Crystal record: Co3IrPt2Ni2 (C222)

This crystal was derived from Co2PtNi (I4/mmm) by replacing 25% of the Co by Ir in an ordered pattern.

How was it computed?
The DFT code relaxed the cell in r2SCAN, with the DFT code's soft PAW datasets, plane waves to 500 eV, Gaussian smearing of 0.1 eV. A copy was also relaxed with PBEsol and the machine-learned potential SevenNet-l3i5.

Computing times, on virtual CPUs of a shared AMD EPYC server
Method | k-points | One run
r2SCAN | 9×9×7 | 4.8 min on 1 CPU
PBEsol | 9×9×7 | 2.9 min on 1 CPU
r2SCAN+rVV10 | 9×9×7 | 3.7 min on 2 CPUs
SevenNet-l3i5 | n/a | under 1 s on 1 CPU
PBEsol+DMFT (w2dynamics) | 8×8×6 | not given
One run is the wall time to compute the 8-atom cell from scratch, at fixed geometry with those k-points, plus any analysis of its bands, orbitals and charges, which differs between methods. DMFT's k-points and times are for primitive cells, which can have fewer atoms, and one run covers its bands and all the iterations of its loop.

r2SCAN tends to overstate a metal's moments. Bulk Co3IrPt2Ni2 was computed with parallel spins. At its relaxed geometry under PBEsol, the lower of two antiparallel starts ends about 50 meV per magnetic atom higher, and no other order was tried.

Where are the atoms?
{"space_group": "C222 (No. 21)", "abc_angstrom": [5.135, 7.611, 5.138], "angles": [90, 90, 90], "sites": [["Ir", "2a", 0, 0, 0], ["Co", "2c", 0, 0.5, 0.5], ["Co", "2b", 0, 0.5, 0], ["Co", "2d", 0, 0, 0.5], ["Ni", "4k", 0.25, 0.75, 0.2454], ["Pt", "4k", 0.25, 0.25, 0.2602]]}

What does the calculation predict?
Property | Method and value
Formation energy (eV/atom) | r2SCAN gives −0.071, PBEsol gives −0.013, SevenNet-l3i5 gives −0.034
Spin moment per atom (μB) | r2SCAN gives 1.11, PBEsol gives 0.92
Volume per atom (Å³) | r2SCAN gives 12.55, PBEsol gives 12.20, SevenNet-l3i5 gives 12.67
Bulk modulus (GPa) | PBEsol gives 255, SevenNet-l3i5 gives 221

It has no band gap in r2SCAN, and the states at the Fermi level are mainly Co d and Ni d. Dynamical mean-field theory (PBEsol+DMFT in w2dynamics; U = 7.3 eV and J = 0.88 eV on Co d; U = 8.5 eV and J = 0.93 eV on Ni d) describes the paramagnet at 600 K. Such results depend on U and J. The paramagnet is a metal whose quasiparticles are damped, so its mass enhancement is rough. It has a mass enhancement of 2.6 and unscreened d moments of up to 1.4 μB.

What is known of its stability?
At 0 K, r2SCAN finds no imaginary vibration at the zone centre. Its r2SCAN energy of mixing from Co2PtNi and Ir2PtNi in the I4/mmm structure is −5 meV/atom.